Relaxed structures: Al2PAs

In Al2PAs, every P atom was replaced by N or Sb. Each began in the structure of Al2PAs, and the atoms and the lattice relaxed within its symmetry.

Al2NAs (P-4m2), relaxed in PBEsol (VASP):
{"group": "P-4m2", "cell": {"a": 3.487, "c": 5.118}, "sites": [["Al", "2g", 0, 0.5, 0.6804], ["As", "1b", 0.5, 0.5, 0], ["N", "1d", 0, 0, 0.5]]}

Al2NAs (P-4m2), relaxed in LDA (Quantum ESPRESSO):
{"group": "P-4m2", "cell": {"a": 3.475, "c": 5.047}, "sites": [["Al", "2g", 0, 0.5, 0.6812], ["As", "1b", 0.5, 0.5, 0], ["N", "1d", 0, 0, 0.5]]}

Al2NAs (P-4m2), relaxed in LAK (VASP):
{"group": "P-4m2", "cell": {"a": 3.564, "c": 5.015}, "sites": [["Al", "2g", 0, 0.5, 0.6876], ["As", "1b", 0.5, 0.5, 0], ["N", "1d", 0, 0, 0.5]]}
